ZrSn2S2Se4 (Cm)

The starting structure is that of SnSe2 (P-3m1), with 1/3 of the Se replaced by S and 1/3 of the Sn replaced by Zr in one ordered arrangement.

We optimised the atoms and lattice with plane-wave HSE06+D3 in VASP, keeping the symmetry. For comparison we relaxed it with r2SCAN+D3(BJ) (our DFT code) and the machine-learned potential PET-MAD-S 1.6+D3(BJ).

Computing times, on virtual CPUs of a shared AMD EPYC server
Method | k-points | One run
HSE06+D3 (VASP) | 4×4×2 | not given
r2SCAN+D3(BJ) (our DFT code) | 6×6×3 | 1.7 min on 1 CPU
rSCAN (VASP) | 6×6×3 | not given
HLE17 (VASP) | 6×6×3 | not given
HSE12s (VASP) | 4×4×2 | not given
PET-MAD-S 1.6+D3(BJ) | n/a | under 1 s on 1 CPU
One run is the wall time to compute the 9-atom cell from scratch, at fixed geometry with those k-points, plus any analysis of its bands, orbitals and charges, which differs between methods. Semilocal runs correct the energies, forces and stresses of HSE06+D3 (VASP) for a coarse k-mesh, and a single run's time leaves them out.

The formation energy's elemental references include the S8 molecule. HSE06+D3 (VASP): In tests on layered crystals, this functional mostly had a layer's own lattice within 1%, but put the layers 2 to 3% too far apart. The HSE06+D3 k-mesh is coarse, which can put its gap about 0.05 eV off.

The crystal is monoclinic (Cm). Its primitive cell in extended XYZ format, in Å:
9
Lattice="0 -3.7419 0 -7.1759 1.871 -0.0843 2.5797 0 -8.5983" pbc="T T T"
S -6.393 0 -1.773
S -0.799 0 -4.455
Se -2.072 -1.871 -7.438
Se -2.38 0 -1.162
Se -3.985 -1.871 -4.129
Se 1.752 -1.871 -6.997
Zr -7.023 -1.871 -0.177
Sn -1.6 -1.871 -2.891
Sn -3.059 0 -5.791

Band gap (eV): HSE06+D3 gives 1.01, r2SCAN+D3(BJ) gives 0.58
Formation energy (eV/atom): r2SCAN+D3(BJ) gives −0.842, PET-MAD-S 1.6+D3(BJ) gives −0.858
Volume per atom (Å³): HSE06+D3 gives 25.74, r2SCAN+D3(BJ) gives 25.32, PET-MAD-S 1.6+D3(BJ) gives 25.07
Bulk modulus (GPa): PET-MAD-S 1.6+D3(BJ) gives 35

In HSE06+D3 the gap is indirect; the valence edge is mainly Se p. rVV10 in our DFT code disagrees on the band gap, giving 0.06 eV. LDA in the program VASP disagrees on the band gap, giving 0.21 eV.

At 0 K, rVV10 in our DFT code finds no imaginary vibration at the zone centre.